Relaxed structures: YTaO4

Hydrostatic pressure was applied to YTaO4. The atoms and the lattice relaxed at each pressure.

YTaO4 (P-4m2), at 2.5 GPa, relaxed in r2SCAN (VASP):
{"group": "P-4m2", "cell": {"a": 3.557, "c": 5.349}, "sites": [["O", "2g", 0, 0.5, 0.2338], ["O", "2g", 0, 0.5, 0.6796], ["Ta", "1c", 0.5, 0.5, 0.5], ["Y", "1a", 0, 0, 0]]}

YTaO4 (P-4m2), at 5 GPa, relaxed in r2SCAN (VASP):
{"group": "P-4m2", "cell": {"a": 3.546, "c": 5.317}, "sites": [["O", "2g", 0, 0.5, 0.2357], ["O", "2g", 0, 0.5, 0.6825], ["Ta", "1c", 0.5, 0.5, 0.5], ["Y", "1a", 0, 0, 0]]}

YTaO4 (P-4m2), at 5 GPa, relaxed in PBEsol (VASP):
{"group": "P-4m2", "cell": {"a": 3.533, "c": 5.27}, "sites": [["O", "2g", 0, 0.5, 0.238], ["O", "2g", 0, 0.5, 0.6868], ["Ta", "1c", 0.5, 0.5, 0.5], ["Y", "1a", 0, 0, 0]]}

YTaO4 (P-4m2), at 7.5 GPa, relaxed in r2SCAN (VASP):
{"group": "P-4m2", "cell": {"a": 3.536, "c": 5.288}, "sites": [["O", "2g", 0, 0.5, 0.2374], ["O", "2g", 0, 0.5, 0.6852], ["Ta", "1c", 0.5, 0.5, 0.5], ["Y", "1a", 0, 0, 0]]}

YTaO4 (P-4m2), at 7.5 GPa, relaxed in PBEsol (VASP):
{"group": "P-4m2", "cell": {"a": 3.523, "c": 5.241}, "sites": [["O", "2g", 0, 0.5, 0.24], ["O", "2g", 0, 0.5, 0.6897], ["Ta", "1c", 0.5, 0.5, 0.5], ["Y", "1a", 0, 0, 0]]}

YTaO4 (P-4m2), at 10 GPa, relaxed in r2SCAN (VASP):
{"group": "P-4m2", "cell": {"a": 3.526, "c": 5.26}, "sites": [["O", "2g", 0, 0.5, 0.2392], ["O", "2g", 0, 0.5, 0.6879], ["Ta", "1c", 0.5, 0.5, 0.5], ["Y", "1a", 0, 0, 0]]}

YTaO4 (P-4m2), at 10 GPa, relaxed in PBEsol (VASP):
{"group": "P-4m2", "cell": {"a": 3.513, "c": 5.214}, "sites": [["O", "2g", 0, 0.5, 0.2419], ["O", "2g", 0, 0.5, 0.6926], ["Ta", "1c", 0.5, 0.5, 0.5], ["Y", "1a", 0, 0, 0]]}
